Relaxed structures: MgCdSi2P4

In MgCdSi2P4, every Si atom was replaced by Ge or Pb. Each began in the structure of MgCdSi2P4, and the atoms and the lattice relaxed within its symmetry.

MgCdSi2P4 (I-4), relaxed in PBEsol:
{"group": "I-4", "cell": {"a": 5.676, "c": 10.334}, "sites": [["Cd", "2d", 0, 0.5, 0.75], ["Mg", "2a", 0, 0, 0], ["P", "8g", 0.2075, 0.2519, 0.3763], ["Si", "2b", 0, 0, 0.5], ["Si", "2c", 0, 0.5, 0.25]]}

MgCdSi2P4 (I-4), relaxed in r2SCAN+rVV10:
{"group": "I-4", "cell": {"a": 5.691, "c": 10.316}, "sites": [["Cd", "2d", 0, 0.5, 0.75], ["Mg", "2a", 0, 0, 0], ["P", "8g", 0.206, 0.253, 0.3768], ["Si", "2b", 0, 0, 0.5], ["Si", "2c", 0, 0.5, 0.25]]}

MgCdGe2P4 (I-4), relaxed in r2SCAN:
{"group": "I-4", "cell": {"a": 5.759, "c": 10.727}, "sites": [["Cd", "2d", 0, 0.5, 0.75], ["Ge", "2b", 0, 0, 0.5], ["Ge", "2c", 0, 0.5, 0.25], ["Mg", "2a", 0, 0, 0], ["P", "8g", 0.218, 0.2529, 0.3767]]}

MgCdGe2P4 (I-4), relaxed in r2SCAN+rVV10:
{"group": "I-4", "cell": {"a": 5.745, "c": 10.682}, "sites": [["Cd", "2d", 0, 0.5, 0.75], ["Ge", "2b", 0, 0, 0.5], ["Ge", "2c", 0, 0.5, 0.25], ["Mg", "2a", 0, 0, 0], ["P", "8g", 0.2183, 0.2529, 0.3767]]}

MgCdPb2P4 (I-4), relaxed in PBEsol:
{"group": "I-4", "cell": {"a": 5.958, "c": 11.879}, "sites": [["Cd", "2d", 0, 0.5, 0.75], ["Mg", "2a", 0, 0, 0], ["P", "8g", 0.2401, 0.2489, 0.8755], ["Pb", "2b", 0, 0, 0.5], ["Pb", "2c", 0, 0.5, 0.25]]}

MgCdPb2P4 (I-4), relaxed in r2SCAN+rVV10:
{"group": "I-4", "cell": {"a": 5.968, "c": 11.876}, "sites": [["Cd", "2d", 0, 0.5, 0.75], ["Mg", "2a", 0, 0, 0], ["P", "8g", 0.2414, 0.2475, 0.8761], ["Pb", "2b", 0, 0, 0.5], ["Pb", "2c", 0, 0.5, 0.25]]}

MgCdGe2P4 (I-4), held on the lattice of MgCdSi2P4, relaxed in r2SCAN:
{"group": "I-4", "cell": {"a": 5.702, "c": 10.356}, "sites": [["Cd", "2d", 0, 0.5, 0.75], ["Ge", "2b", 0, 0, 0.5], ["Ge", "2c", 0, 0.5, 0.25], ["Mg", "2a", 0, 0, 0], ["P", "8g", 0.219, 0.2532, 0.3771]]}

MgCdGe2P4 (I-4), held on the lattice of MgCdSi2P4, relaxed in PBEsol:
{"group": "I-4", "cell": {"a": 5.676, "c": 10.334}, "sites": [["Cd", "2d", 0, 0.5, 0.75], ["Ge", "2b", 0, 0, 0.5], ["Ge", "2c", 0, 0.5, 0.25], ["Mg", "2a", 0, 0, 0], ["P", "8g", 0.2211, 0.2522, 0.3766]]}

MgCdGe2P4 (I-4), held on the lattice of MgCdSi2P4, relaxed in r2SCAN+rVV10:
{"group": "I-4", "cell": {"a": 5.691, "c": 10.316}, "sites": [["Cd", "2d", 0, 0.5, 0.75], ["Ge", "2b", 0, 0, 0.5], ["Ge", "2c", 0, 0.5, 0.25], ["Mg", "2a", 0, 0, 0], ["P", "8g", 0.2193, 0.2532, 0.3771]]}
